In8NP7 (P-4m2)

This crystal was derived from Al8NP7 (P-4m2; itself made from AlP by substitution) by replacing Al by In.

The geometry is from r2SCAN (our DFT code, 500 eV cutoff) under symmetry constraints. Single-point runs followed with G0W0@r2SCAN (VASP).

Computing times, on virtual CPUs of a shared AMD EPYC server
Method | k-points | One run
r2SCAN (our DFT code) | 4×4×5 | 2.2 min on 1 CPU
TASK (VASP) | 4×4×5 | not given
r2SCAN+D4 (our DFT code) | 4×4×5 | 61 s on 1 CPU
HSE06 (our DFT code) | 2×2×3 | 2 min on 1 CPU
HSE12 (our DFT code) | 2×2×3 | 2.2 min on 1 CPU
G0W0@r2SCAN (VASP) | 2×2×2 | not given
evGW0@r2SCAN (VASP) | 1×1×2 | not given
One run is the wall time to compute the 16-atom cell from scratch, at fixed geometry with those k-points, plus any analysis of its bands, orbitals and charges, which differs between methods.

The G0W0@r2SCAN gap is rough, as its basis and k-mesh aren't fully converged. The formation energy's elemental references include orthorhombic P. For the thermal conductivity, force constants were fitted to randomly displaced supercells, with k-meshes of their own, for the phonons' Boltzmann equation with three-phonon, four-phonon and isotope scattering. The crystal is perfect, ordered and at its 0 K volume, and conduction and scattering by electrons are left out. With r2SCAN or PBEsol, half of about 90 measured crystals came within a fifth and nine in ten within a factor of 2, not counting the softest and most anharmonic, for which no value is given. A random alloy can conduct several times less than an ordered one, and tens of times less if its masses differ widely. A learned potential lacks long-range dipole forces, and is typically 10 to 25% from DFT.

The crystal is tetragonal (P-4m2). Its primitive cell in extended XYZ format, in Å:
16
Lattice="8.2027 0 0 0 8.2027 0 0 0 5.7637" pbc="T T T"
N 4.101 4.101 0
In 5.941 4.101 1.27
In 4.101 5.941 4.493
In 6.111 0 1.498
In 2.092 0 1.498
In 4.101 2.261 4.493
In 0 2.092 4.266
In 2.261 4.101 1.27
In 0 6.111 4.266
P 6.076 6.076 2.882
P 4.101 0 5.746
P 6.076 2.127 2.882
P 2.127 2.127 2.882
P 0 4.101 0.018
P 2.127 6.076 2.882
P 0 0 0

Method | Band gap (eV) | Formation energy (eV/atom) | Volume per atom (Å³) | Mean lattice thermal conductivity at 300 K (W/(m K))
r2SCAN | 0.33 | −0.293 | 24.24 | 33.7
G0W0@r2SCAN | 0.53 | n/a | n/a | n/a

In r2SCAN the valence edge is mainly P p; the conduction edge is mainly In s and P s. The self-consistent evGW0@r2SCAN in the program VASP gives a band gap of 0.43 eV. The hybrid HSE12 in our DFT code disagrees on the band gap, giving 0.95 eV. TASK in the program VASP disagrees on the band gap, giving 0.90 eV.

At 0 K, r2SCAN finds no imaginary vibration at the zone centre.